Relaxed structures: LaFe2C2

In LaFe2C2, every La atom was replaced by Y, Pr or Sm. Each began in the structure of LaFe2C2, and the atoms and the lattice relaxed within its symmetry.

LaFe2C2 (I4/mmm), relaxed in AM05+U (VASP):
{"group": "I4/mmm", "cell": {"a": 3.421, "c": 10.234}, "sites": [["C", "4e", 0, 0, 0.3345], ["Fe", "4d", 0, 0.5, 0.25], ["La", "2a", 0, 0, 0]]}

LaFe2C2 (I4/mmm), relaxed in optPBE-vdW (VASP):
{"group": "I4/mmm", "cell": {"a": 3.475, "c": 10.404}, "sites": [["C", "4e", 0, 0, 0.3345], ["Fe", "4d", 0, 0.5, 0.25], ["La", "2a", 0, 0, 0]]}

LaFe2C2 (I4/mmm), relaxed in HISS (our DFT code):
{"group": "I4/mmm", "cell": {"a": 3.503, "c": 9.85}, "sites": [["C", "4e", 0, 0, 0.3208], ["Fe", "4d", 0, 0.5, 0.25], ["La", "2a", 0, 0, 0]]}

LaFe2C2 (I4/mmm), relaxed in HSE06 (our DFT code):
{"group": "I4/mmm", "cell": {"a": 3.495, "c": 9.961}, "sites": [["C", "4e", 0, 0, 0.3239], ["Fe", "4d", 0, 0.5, 0.25], ["La", "2a", 0, 0, 0]]}

YFe2C2 (I4/mmm), relaxed in AM05+U (VASP):
{"group": "I4/mmm", "cell": {"a": 3.413, "c": 9.383}, "sites": [["C", "4e", 0, 0, 0.3424], ["Fe", "4d", 0, 0.5, 0.25], ["Y", "2a", 0, 0, 0]]}

YFe2C2 (I4/mmm), relaxed in optPBE-vdW (VASP):
{"group": "I4/mmm", "cell": {"a": 3.465, "c": 9.533}, "sites": [["C", "4e", 0, 0, 0.3421], ["Fe", "4d", 0, 0.5, 0.25], ["Y", "2a", 0, 0, 0]]}

YFe2C2 (I4/mmm), relaxed in r2SCAN (our DFT code):
{"group": "I4/mmm", "cell": {"a": 3.434, "c": 9.505}, "sites": [["C", "4e", 0, 0, 0.339], ["Fe", "4d", 0, 0.5, 0.25], ["Y", "2a", 0, 0, 0]]}

YFe2C2 (I4/mmm), relaxed in HISS (our DFT code):
{"group": "I4/mmm", "cell": {"a": 3.461, "c": 9.167}, "sites": [["C", "4e", 0, 0, 0.3299], ["Fe", "4d", 0, 0.5, 0.25], ["Y", "2a", 0, 0, 0]]}

YFe2C2 (I4/mmm), relaxed in HSE06 (our DFT code):
{"group": "I4/mmm", "cell": {"a": 3.46, "c": 9.25}, "sites": [["C", "4e", 0, 0, 0.3328], ["Fe", "4d", 0, 0.5, 0.25], ["Y", "2a", 0, 0, 0]]}

PrFe2C2 (I4/mmm), spin-polarized, relaxed in optPBE-vdW (VASP) (doubtful):
{"group": "I4/mmm", "cell": {"a": 3.451, "c": 9.907}, "sites": [["C", "4e", 0, 0, 0.3399], ["Fe", "4d", 0, 0.5, 0.25], ["Pr", "2a", 0, 0, 0]]}

SmFe2C2 (I4/mmm), spin-polarized, relaxed in AM05+U (VASP):
{"group": "I4/mmm", "cell": {"a": 3.423, "c": 9.788}, "sites": [["C", "4e", 0, 0, 0.3368], ["Fe", "4d", 0, 0.5, 0.25], ["Sm", "2a", 0, 0, 0]]}

SmFe2C2 (I4/mmm), spin-polarized, relaxed in optPBE-vdW (VASP):
{"group": "I4/mmm", "cell": {"a": 3.481, "c": 10.044}, "sites": [["C", "4e", 0, 0, 0.3335], ["Fe", "4d", 0, 0.5, 0.25], ["Sm", "2a", 0, 0, 0]]}

SmFe2C2 (I4/mmm), spin-polarized, relaxed in HSE06 (our DFT code):
{"group": "I4/mmm", "cell": {"a": 3.47, "c": 9.626}, "sites": [["C", "4e", 0, 0, 0.3278], ["Fe", "4d", 0, 0.5, 0.25], ["Sm", "2a", 0, 0, 0]]}

YFe2C2 (I4/mmm), held on the lattice of LaFe2C2, relaxed in PBEsol (our DFT code):
{"group": "I4/mmm", "cell": {"a": 3.42, "c": 10.269}, "sites": [["C", "4e", 0, 0, 0.3366], ["Fe", "4d", 0, 0.5, 0.25], ["Y", "2a", 0, 0, 0]]}

YFe2C2 (I4/mmm), held on the lattice of LaFe2C2, relaxed in AM05+U (VASP):
{"group": "I4/mmm", "cell": {"a": 3.421, "c": 10.233}, "sites": [["C", "4e", 0, 0, 0.3373], ["Fe", "4d", 0, 0.5, 0.25], ["Y", "2a", 0, 0, 0]]}

YFe2C2 (I4/mmm), held on the lattice of LaFe2C2, relaxed in optPBE-vdW (VASP):
{"group": "I4/mmm", "cell": {"a": 3.475, "c": 10.404}, "sites": [["C", "4e", 0, 0, 0.3374], ["Fe", "4d", 0, 0.5, 0.25], ["Y", "2a", 0, 0, 0]]}

YFe2C2 (I4/mmm), held on the lattice of LaFe2C2, relaxed in r2SCAN (our DFT code):
{"group": "I4/mmm", "cell": {"a": 3.44, "c": 10.408}, "sites": [["C", "4e", 0, 0, 0.3348], ["Fe", "4d", 0, 0.5, 0.25], ["Y", "2a", 0, 0, 0]]}

YFe2C2 (I4/mmm), held on the lattice of LaFe2C2, relaxed in HISS (our DFT code):
{"group": "I4/mmm", "cell": {"a": 3.503, "c": 9.851}, "sites": [["C", "4e", 0, 0, 0.3227], ["Fe", "4d", 0, 0.5, 0.25], ["Y", "2a", 0, 0, 0]]}

YFe2C2 (I4/mmm), held on the lattice of LaFe2C2, relaxed in HSE06 (our DFT code):
{"group": "I4/mmm", "cell": {"a": 3.495, "c": 9.961}, "sites": [["C", "4e", 0, 0, 0.326], ["Fe", "4d", 0, 0.5, 0.25], ["Y", "2a", 0, 0, 0]]}
